Relaxed structures: Ga4AlAs5

One point defect at a time was put into Ga4AlAs5: As vacancy (next to 1 Al and 3 Ga); Al-on-As antisite (next to 1 Al and 3 Ga). The perfect cell has 30 atoms. Its lattice was held, and the atoms relaxed.

A neutral As vacancy (next to 1 Al and 3 Ga) in Ga4AlAs5 (I-4), 30-atom cell, relaxed in PBE (GPAW):
29
Lattice="0 9.1098 0 9.1098 0 0 4.5549 -4.5549 -8.6415" pbc="T T T"
As 12.031 -0.85 -8.601
As 9.835 2.656 -8.571
As 4.538 4.576 -8.596
Al 5.043 0.087 -7.417
Ga 6.465 -3.665 -7.158
Ga 10.111 -1.816 -7.199
Ga 7.792 1.624 -7.237
Ga 11.777 3.556 -7.205
As 3.777 1.748 -5.88
As 5.513 -1.799 -5.804
As 9.112 0.002 -5.794
As 10.956 5.432 -5.759
As 7.259 3.6 -5.7
Ga 10.995 0.936 -4.414
Ga 7.324 -0.925 -4.326
Ga 5.394 2.759 -4.254
Al 9.139 4.502 -4.333
Ga 3.685 6.341 -4.328
As 2.79 -0.894 -2.915
As 6.357 0.885 -2.865
As 10.076 2.725 -2.892
As 8.159 6.298 -2.883
As 4.441 4.547 -2.746
Ga 9.876 7.572 -1.675
Ga 8.202 1.851 -1.487
Al 4.567 -0.011 -1.39
Ga 6.329 5.445 -1.367
Ga 2.487 3.821 -1.153
As 3.683 1.86 -0.003

A neutral Al-on-As antisite (next to 1 Al and 3 Ga) in Ga4AlAs5 (I-4), 30-atom cell, spin-polarized, relaxed in PBE (GPAW):
30
Lattice="0 9.1098 0 9.1098 0 0 4.5549 -4.5549 -8.6415" pbc="T T T"
As 10.047 2.737 -8.63
Ga 6.387 -3.65 -7.193
Ga 9.997 -1.841 -7.21
Al 4.466 -0.049 -7.173
Ga 8.203 1.837 -7.192
Ga 11.87 3.671 -7.215
As 5.458 -1.82 -5.764
As 9.125 -0.003 -5.766
As 3.669 1.836 -5.776
As 10.931 5.466 -5.76
As 7.321 3.668 -5.729
Ga 7.286 -0.895 -4.337
Ga 10.948 0.895 -4.33
Ga 5.492 2.735 -4.32
Al 9.126 4.584 -4.301
Ga 3.635 6.358 -4.302
As 2.742 -0.916 -2.872
As 6.369 0.903 -2.875
As 10.024 2.729 -2.914
As 4.534 4.529 -2.866
As 8.197 6.4 -2.892
Ga 8.191 1.854 -1.464
Ga 6.366 5.484 -1.461
Al 4.574 -0.043 -1.444
Ga 2.705 3.586 -1.399
Ga 0.881 7.317 -1.409
As 9.11 0.062 -0.014
As 3.661 1.752 -0.017
As 7.253 3.655 -0.018
Al 1.846 5.482 -0.018
